Relaxed structures: Ge3Si

Biaxial strain was applied to Ge3Si in the (0001) plane. Positive strain is tensile. Indices refer to the conventional cell of the ordered crystal (R3m). On the cubic axes of the simpler crystal in which Si and Ge aren't told apart, (0001) is of the type {111}. The atoms and the rest of the lattice relaxed, so that the only stress is the imposed one.

Ge3Si (R3m), -0.75% biaxial strain in the (0001) plane, relaxed in PBEsol (VASP):
{"group": "R3m", "cell": {"a": 3.933, "c": 19.462}, "sites": [["Ge", "3a", 0, 0, 0.1247], ["Ge", "3a", 0, 0, 0.5018], ["Ge", "3a", 0, 0, 0.9987], ["Si", "3a", 0, 0, 0.6249]]}

Ge3Si (R3m), -1.5% biaxial strain in the (0001) plane, relaxed in PBEsol (VASP):
{"group": "R3m", "cell": {"a": 3.903, "c": 19.521}, "sites": [["Ge", "3a", 0, 0, 0.0011], ["Ge", "3a", 0, 0, 0.498], ["Ge", "3a", 0, 0, 0.8755], ["Si", "3a", 0, 0, 0.3754]]}

Ge3Si (R3m), -2.25% biaxial strain in the (0001) plane, relaxed in PBEsol (VASP):
{"group": "R3m", "cell": {"a": 3.873, "c": 19.582}, "sites": [["Ge", "3a", 0, 0, 0.1242], ["Ge", "3a", 0, 0, 0.5023], ["Ge", "3a", 0, 0, 0.9991], ["Si", "3a", 0, 0, 0.6244]]}

Ge3Si (R3m), -2.25% biaxial strain in the (0001) plane, other dimensions held, relaxed in PBEsol (VASP):
{"group": "R3m", "cell": {"a": 3.873, "c": 19.405}, "sites": [["Ge", "3a", 0, 0, 0.1244], ["Ge", "3a", 0, 0, 0.5021], ["Ge", "3a", 0, 0, 0.999], ["Si", "3a", 0, 0, 0.6246]]}
